GaAl2P2N (Cm)

This crystal was modelled from GaAl2P2As (Cm; itself made from AlP by substitution) by replacing As by N.

VASP relaxed the cell in PBEsol, with PBE PAW potentials (N, Al, P, Ga_d), a 520 eV cutoff, Gaussian smearing of 0.02 eV. That geometry also served for the hybrid HSE06@PBE (GPAW). A copy was also relaxed with the machine-learned potential PET-OMat-S.

Computing times, on virtual CPUs of a shared Intel Xeon server
Method | k-points | One run
PBEsol (VASP) | 6×5×6 | not given
r2SCAN+D3(BJ) (VASP) | 6×5×6 | not given
HSE06@PBE (GPAW) | 4×3×4 | 2.5 min on 2 CPUs
PET-OMat-S | n/a | under 1 s on 1 CPU
One run is the wall time to compute the 6-atom cell from scratch, at fixed geometry with those k-points, plus any analysis of its bands, orbitals and charges, which differs between methods.

The formation energy's elemental references include orthorhombic P. For the thermal conductivity, force constants were fitted to randomly displaced supercells, with k-meshes of their own, for the phonons' Boltzmann equation with three-phonon, four-phonon and isotope scattering. The crystal is perfect, ordered and at its 0 K volume, and conduction by electrons is left out. With PBEsol, half of 51 measured crystals came within a fifth and nine in ten within a factor of 1.7, not counting the softest and most anharmonic, for which no value is given. A random alloy can conduct several times less than an ordered one. A learned potential lacks long-range dipole forces, and is typically 10 to 25% from DFT.

The crystal is monoclinic, Cm (No. 8), with a = 12.019 Å, b = 3.591 Å, c = 5.047 Å, β = 114.7°. Its sites are Al 2a (0.0005, 0, 0.939), 2a (0.6435, 0, 0.678); P 2a (0.8373, 0, 0.082), 2a (0.1627, 0, 0.409); Ga 2a (0.3537, 0, 0.383); N 2a (0.5022, 0, 0.758).

Band gap (eV): PBEsol gives 0.38, HSE06@PBE gives 1.20
Formation energy (eV/atom): PBEsol gives −0.615, PET-OMat-S gives −0.614
Volume per atom (Å³): PBEsol gives 16.49, PET-OMat-S gives 16.89
Mean lattice thermal conductivity at 300 K (W/(m K)): PBEsol gives 32.2, PET-OMat-S gives 29.3

In PBEsol the gap is direct; the valence edge is mainly P p.

At 0 K, PBEsol finds no imaginary vibration at the zone centre.